Computed properties of TlYTe2 (R3m)

This crystal was built from InBiSe2 (R3m) by replacing In by Tl, then replacing Se by Te, then replacing Bi by Y.

We optimised the atoms and lattice with plane-wave HSE06 in our DFT code, keeping the symmetry. For comparison we relaxed it with r2SCAN (our DFT code), the machine-learned potential PET-OMat-S and r2SCAN+rVV10 (VASP).

Computing times, on virtual CPUs of a shared AMD EPYC server
Method | k-points | One run
HSE06 (our DFT code) | 7×7×7 | 45 s on 4 CPUs
r2SCAN (our DFT code) | 7×7×7 | 52 s on 1 CPU
r2SCAN+rVV10 (VASP) | 7×7×7 | not given
HISS (our DFT code) | 4×4×4 | 59 s on 1 CPU
PET-OMat-S | n/a | under 1 s on 1 CPU
One run is the wall time to compute the 4-atom cell from scratch, at fixed geometry with those k-points, plus any analysis of its bands, orbitals and charges, which differs between methods. Semilocal runs correct the energies, forces and stresses of HISS (our DFT code) for a coarse k-mesh, and a single run's time leaves them out.

Spin-orbit coupling is left out of the properties listed below, though the crystal holds Te and Tl.

The crystal is trigonal, R3m (No. 160, hexagonal axes), with a = 4.421 Å, c = 24.969 Å. Its sites are Te 3a (0, 0, 0.5970), 3a (0, 0, 0.4037); Tl 3a (0, 0, 0.8319); Y 3a (0, 0, 0.0005). Y has 6 Te at 3.09 to 3.10 Å; Tl has 6 Te at 3.48 to 3.54 Å.

Property | HSE06 | r2SCAN | PET-OMat-S | r2SCAN+rVV10
Band gap (eV) | 1.10 | 0.90 | n/a | 0.77
Formation energy (eV/atom) | −1.245 | −1.253 | −1.071 | −1.233
Volume per atom (Å³) | 35.22 | 35.30 | 35.55 | 34.58
Bulk modulus (GPa) | n/a | n/a | 30 | n/a
Harmonic-mean electron mass (m_e) | n/a | 0.478 | n/a | 0.451
Harmonic-mean hole mass (m_e) | n/a | 0.25 | n/a | 0.24
Shear modulus (GPa) | n/a | n/a | 15 | n/a
Debye temperature from elasticity (K) | n/a | n/a | 153 | n/a
Highest TO phonon at Γ (cm⁻¹) | 177 | 174 | 166 | n/a

In HSE06 the gap is indirect. Local-orbital LDA in the program CP2K disagrees on the band gap, giving 0.11 eV. PBEsol in our DFT code disagrees on the band gap, giving 0.25 eV.

At 0 K, HSE06 finds no imaginary vibration at the zone centre.